Relaxed structures: BaHg2

In BaHg2, every Hg atom was replaced by Zn or Au. Each began in the structure of BaHg2, and the atoms and the lattice relaxed within its symmetry.

BaHg2 (Imma), relaxed in r2SCAN (our DFT code):
{"group": "Imma", "cell": {"a": 5.193, "b": 8.143, "c": 8.934}, "sites": [["Ba", "4e", 0, 0.25, 0.9724], ["Hg", "8h", 0, 0.0372, 0.3337]]}

BaHg2 (Imma), relaxed in SOGGA (VASP):
{"group": "Imma", "cell": {"a": 5.111, "b": 7.847, "c": 8.71}, "sites": [["Ba", "4e", 0, 0.25, 0.9622], ["Hg", "8h", 0, 0.0497, 0.3349]]}

BaHg2 (Imma), relaxed in r2SCAN+SOC (our DFT code):
{"group": "Imma", "cell": {"a": 5.146, "b": 8.199, "c": 8.838}, "sites": [["Ba", "4e", 0, 0.25, 0.9764], ["Hg", "8h", 0, 0.0328, 0.3334]]}

BaHg2 (Imma), relaxed in HSE06 (our DFT code):
{"group": "Imma", "cell": {"a": 5.235, "b": 8.16, "c": 8.975}, "sites": [["Ba", "4e", 0, 0.25, 0.97], ["Hg", "8h", 0, 0.04, 0.3338]]}

BaZn2 (Imma), relaxed in r2SCAN (our DFT code):
{"group": "Imma", "cell": {"a": 5.06, "b": 8.113, "c": 7.523}, "sites": [["Ba", "4e", 0, 0.25, 0.9355], ["Zn", "8h", 0, 0.0841, 0.346]]}

BaZn2 (Imma), relaxed in SOGGA (VASP):
{"group": "Imma", "cell": {"a": 4.891, "b": 7.96, "c": 7.382}, "sites": [["Ba", "4e", 0, 0.25, 0.9324], ["Zn", "8h", 0, 0.0827, 0.3422]]}

BaZn2 (Imma), relaxed in r2SCAN+SOC (our DFT code):
{"group": "Imma", "cell": {"a": 5.06, "b": 8.108, "c": 7.527}, "sites": [["Ba", "4e", 0, 0.25, 0.9356], ["Zn", "8h", 0, 0.0841, 0.346]]}

BaZn2 (Imma), relaxed in HSE06 (our DFT code):
{"group": "Imma", "cell": {"a": 5.092, "b": 8.207, "c": 7.752}, "sites": [["Ba", "4e", 0, 0.25, 0.9402], ["Zn", "8h", 0, 0.0805, 0.3424]]}

BaAu2 (Cmmm), relaxed in r2SCAN (our DFT code):
{"group": "Cmmm", "cell": {"a": 4.842, "b": 8.375, "c": 4.201}, "sites": [["Au", "4i", 0, 0.3332, 0], ["Ba", "2d", 0, 0, 0.5]]}

BaAu2 (Cmmm), relaxed in PBEsol (our DFT code):
{"group": "Cmmm", "cell": {"a": 4.781, "b": 8.281, "c": 4.116}, "sites": [["Au", "4i", 0, 0.3331, 0], ["Ba", "2d", 0, 0, 0.5]]}

BaAu2 (Cmmm), relaxed in SOGGA (VASP):
{"group": "Cmmm", "cell": {"a": 4.768, "b": 8.241, "c": 4.06}, "sites": [["Au", "4i", 0, 0.3331, 0], ["Ba", "2d", 0, 0, 0.5]]}

BaAu2 (Cmmm), relaxed in r2SCAN+SOC (our DFT code):
{"group": "Cmmm", "cell": {"a": 4.813, "b": 8.31, "c": 4.236}, "sites": [["Au", "4i", 0, 0.333, 0], ["Ba", "2d", 0, 0, 0.5]]}

BaAu2 (Cmmm), relaxed in BLYP (SIESTA):
{"group": "Cmmm", "cell": {"a": 4.994, "b": 8.646, "c": 4.36}, "sites": [["Au", "4i", 0, 0.3332, 0], ["Ba", "2d", 0, 0, 0.5]]}

BaAu2 (Imma), held on the lattice of BaHg2, relaxed in r2SCAN (our DFT code) (doubtful: two programs disagree under PBEsol):
{"group": "Imma", "cell": {"a": 5.193, "b": 8.142, "c": 8.934}, "sites": [["Au", "8h", 0, 0.0001, 0.6671], ["Ba", "4e", 0, 0.25, 0]]}

BaAu2 (Imma), held on the lattice of BaHg2, relaxed in PBEsol (our DFT code) (doubtful: two programs disagree under PBEsol):
{"group": "Imma", "cell": {"a": 5.128, "b": 7.92, "c": 8.767}, "sites": [["Au", "8h", 0, 0.0003, 0.3327], ["Ba", "4e", 0, 0.25, 0.9997]]}

BaAu2 (Imma), held on the lattice of BaHg2, relaxed in SOGGA (VASP):
{"group": "Imma", "cell": {"a": 5.111, "b": 7.844, "c": 8.714}, "sites": [["Au", "8h", 0, 0.0001, 0.6673], ["Ba", "4e", 0, 0.25, 0.0001]]}

BaAu2 (Imma), held on the lattice of BaHg2, relaxed in r2SCAN+SOC (our DFT code):
{"group": "Imma", "cell": {"a": 5.148, "b": 8.179, "c": 8.84}, "sites": [["Au", "8h", 0, 0, 0.3329], ["Ba", "4e", 0, 0.25, 0]]}

BaAu2 (started in Imma), held on the lattice of BaHg2, relaxed in HSE06 (our DFT code):
{"group": "Cmmm", "cell": {"a": 5.237, "b": 8.964, "c": 4.084}, "sites": [["Au", "4i", 0, 0.3328, 0], ["Ba", "2d", 0, 0, 0.5]]}
